Computed properties of TaBaSe2 (P-6m2)

TaBaSe2 was derived from TaPbSe2 (P-6m2) by replacing Pb by Ba.

VASP relaxed the cell in PBEsol, with PBE PAW potentials (Se, Ba_sv_GW, Ta_pv), a 520 eV cutoff, Gaussian smearing of 0.1 eV. A copy was also relaxed with the machine-learned potential PET-OMAD-S.

Computing times, on virtual CPUs of a shared server
Method | k-points | One run
PBEsol (VASP) | 12×12×4 | 60 s on 1 CPU
r2SCAN (VASP) | 12×12×4 | 4.3 min on 1 CPU
PET-OMAD-S | n/a | under 1 s on 1 CPU
One run is the wall time to compute the 4-atom cell from scratch, at fixed geometry with those k-points, plus any analysis of its bands, orbitals and charges, which differs between methods.

A machine-learned potential finds that this structure, once disturbed, distorts and gains at least 235 meV per atom. The plasma energy is the unscreened one, from the bands' slopes on the Fermi surface, which was sampled on a fine grid of its own, and not on the k-mesh. It is not the plasmon's energy, which is shifted by transitions between bands. Among metals that have been measured, Drude fits to optical data mostly come within 10% of such values for simple and noble metals. They are up to about 40% lower for transition metals and their compounds, and lower still for strongly correlated ones. The mean over directions is a root mean square, and can be far from the value in any one direction: here the values in the basal plane and along c differ by a factor of up to 3.3. Spin-orbit coupling can matter with Ta: in tests on metals with 5d elements, it lowered the plasma energy by 5% typically and 17% at most. The product ρλ of resistivity and mean free path follows from the Fermi surface alone, which was sampled on a fine grid of its own, and not on the k-mesh. It assumes one mean free path λ for all electrons, and gives neither ρ nor λ by itself. The smaller it is, the less resistivity a thin film's or wire's surfaces add. As a guide to real films it is rough: among metals that have been measured, fits to resistivity against thickness match it for some, and are larger for most, at times tenfold. The mean over directions is a harmonic one, and can be far from the value in any one direction: here the values in the basal plane and along c differ by a factor of up to 5.3. Spin-orbit coupling can matter with Ta: in tests on W and Pt, it raised ρλ by 10 to 25%.

The crystal is hexagonal (P-6m2). Its primitive cell in extended XYZ format, in Å:
4
Lattice="3.5687 0 0 -1.7844 3.0906 0 0 0 9.4744" pbc="T T T"
Se 1.784 1.03 3.13
Se 1.784 1.03 6.345
Ta 0 0 4.737
Ba 1.784 1.03 0

Method | Formation energy (eV/atom) | Volume per atom (Å³) | Drude plasma energy (mean over directions), in eV | Resistivity times mean free path, ρλ (mean over directions), in 10⁻¹⁶ Ω m²
PBEsol | −0.717 | 26.12 | 4.05 | 19.8
PET-OMAD-S | −0.692 | 26.21 | n/a | n/a

It has no band gap in PBEsol, and the states at the Fermi level are mainly Ta d and Ba d.

At 0 K, PBEsol finds it unstable, with imaginary vibration at the zone centre (down to 46i cm⁻¹).